Relaxed structures: Pb4CdS5

In Pb4CdS5, every Cd atom was replaced by Zn, Sn or Hg. Each began in the structure of Pb4CdS5, and the atoms and the lattice relaxed within its symmetry.

Pb4CdS5 (R-3m), relaxed in HSE06 (VASP):
{"group": "R-3m", "cell": {"a": 4.143, "c": 50.787}, "sites": [["Cd", "3a", 0, 0, 0], ["Pb", "6c", 0, 0, 0.2012], ["Pb", "6c", 0, 0, 0.3966], ["S", "3b", 0, 0, 0.5], ["S", "6c", 0, 0, 0.0977], ["S", "6c", 0, 0, 0.3049]]}

Pb4CdS5 (R-3m), relaxed in r2SCAN (VASP):
{"group": "R-3m", "cell": {"a": 4.149, "c": 50.881}, "sites": [["Cd", "3a", 0, 0, 0], ["Pb", "6c", 0, 0, 0.2012], ["Pb", "6c", 0, 0, 0.3965], ["S", "3b", 0, 0, 0.5], ["S", "6c", 0, 0, 0.0977], ["S", "6c", 0, 0, 0.305]]}

Pb4SnS5 (R-3m), relaxed in HSE06 (VASP):
{"group": "R-3m", "cell": {"a": 4.194, "c": 51.433}, "sites": [["Pb", "6c", 0, 0, 0.2003], ["Pb", "6c", 0, 0, 0.399], ["S", "3b", 0, 0, 0.5], ["S", "6c", 0, 0, 0.0993], ["S", "6c", 0, 0, 0.3015], ["Sn", "3a", 0, 0, 0]]}

Pb4HgS5 (R-3m), unstable to distortion according to a learned potential, relaxed in HSE06 (VASP):
{"group": "R-3m", "cell": {"a": 4.163, "c": 50.524}, "sites": [["Hg", "3a", 0, 0, 0], ["Pb", "6c", 0, 0, 0.2012], ["Pb", "6c", 0, 0, 0.3965], ["S", "3b", 0, 0, 0.5], ["S", "6c", 0, 0, 0.0978], ["S", "6c", 0, 0, 0.3043]]}

Pb4ZnS5 (R-3m), held on the lattice of Pb4CdS5, relaxed in HSE06 (VASP):
{"group": "R-3m", "cell": {"a": 4.143, "c": 50.789}, "sites": [["Pb", "6c", 0, 0, 0.2018], ["Pb", "6c", 0, 0, 0.3946], ["S", "3b", 0, 0, 0.5], ["S", "6c", 0, 0, 0.0964], ["S", "6c", 0, 0, 0.3077], ["Zn", "3a", 0, 0, 0]]}

Pb4ZnS5 (R-3m), held on the lattice of Pb4CdS5, relaxed in PBEsol (VASP):
{"group": "R-3m", "cell": {"a": 4.105, "c": 50.181}, "sites": [["Pb", "6c", 0, 0, 0.2019], ["Pb", "6c", 0, 0, 0.3944], ["S", "3b", 0, 0, 0.5], ["S", "6c", 0, 0, 0.0962], ["S", "6c", 0, 0, 0.3082], ["Zn", "3a", 0, 0, 0]]}

Pb4ZnS5 (R-3m), held on the lattice of Pb4CdS5, relaxed in r2SCAN (VASP):
{"group": "R-3m", "cell": {"a": 4.149, "c": 50.877}, "sites": [["Pb", "6c", 0, 0, 0.2019], ["Pb", "6c", 0, 0, 0.3945], ["S", "3b", 0, 0, 0.5], ["S", "6c", 0, 0, 0.0963], ["S", "6c", 0, 0, 0.3079], ["Zn", "3a", 0, 0, 0]]}
